Relaxed structures: HfZrO4

Biaxial strain was applied to HfZrO4 in the (010) plane. Positive strain is tensile. Indices refer to the conventional cell of the ordered crystal (P21). The atoms and the rest of the lattice relaxed, so that the only stress is the imposed one.

HfZrO4 (P21), relaxed in PBEsol (VASP):
{"group": "P2_1", "cell": {"a": 5.026, "b": 5.047, "c": 5.232, "beta": 90.0}, "sites": [["Hf", "2a", 0.2687, 0.7416, 0.4674], ["O", "2a", 0.0676, 0.3832, 0.3684], ["O", "2a", 0.0751, 0.8772, 0.1331], ["O", "2a", 0.4594, 0.4906, 0.7313], ["O", "2a", 0.4614, 0.9903, 0.7636], ["Zr", "2a", 0.2665, 0.2431, 0.0322]]}

HfZrO4 (P21), -1.5% biaxial strain in the (010) plane, relaxed in PBEsol (VASP):
{"group": "P2_1", "cell": {"a": 4.95, "b": 5.099, "c": 5.153, "beta": 90.01}, "sites": [["Hf", "2a", 0.2701, 0.7425, 0.4668], ["O", "2a", 0.0706, 0.3817, 0.3706], ["O", "2a", 0.0779, 0.8754, 0.1307], ["O", "2a", 0.4558, 0.4914, 0.7351], ["O", "2a", 0.4575, 0.9912, 0.76], ["Zr", "2a", 0.2678, 0.2438, 0.033]]}

HfZrO4 (P21), +1.5% biaxial strain in the (010) plane, relaxed in PBEsol (VASP):
{"group": "P2_1", "cell": {"a": 5.101, "b": 5.0, "c": 5.31, "beta": 90.01}, "sites": [["Hf", "2a", 0.2672, 0.7403, 0.4677], ["O", "2a", 0.0643, 0.385, 0.3668], ["O", "2a", 0.0722, 0.8792, 0.1348], ["O", "2a", 0.4634, 0.4899, 0.7258], ["O", "2a", 0.4661, 0.9898, 0.769], ["Zr", "2a", 0.2651, 0.2419, 0.0314]]}

HfZrO4 (P21), +3% biaxial strain in the (010) plane, relaxed in PBEsol (VASP):
{"group": "P2_1", "cell": {"a": 5.176, "b": 4.962, "c": 5.389, "beta": 90.01}, "sites": [["Hf", "2a", 0.2649, 0.7374, 0.4675], ["O", "2a", 0.0595, 0.3878, 0.3648], ["O", "2a", 0.0682, 0.8822, 0.1367], ["O", "2a", 0.4687, 0.4897, 0.7166], ["O", "2a", 0.4726, 0.9897, 0.7785], ["Zr", "2a", 0.2633, 0.2393, 0.0304]]}

HfZrO4 (P21), +3% biaxial strain in the (010) plane, other dimensions held, relaxed in PBEsol (VASP):
{"group": "P2_1", "cell": {"a": 5.176, "b": 5.046, "c": 5.389, "beta": 90.01}, "sites": [["Hf", "2a", 0.2637, 0.7338, 0.4664], ["O", "2a", 0.0543, 0.3924, 0.362], ["O", "2a", 0.0638, 0.8865, 0.1394], ["O", "2a", 0.4717, 0.4887, 0.7121], ["O", "2a", 0.4769, 0.9889, 0.7835], ["Zr", "2a", 0.2625, 0.2356, 0.0303]]}
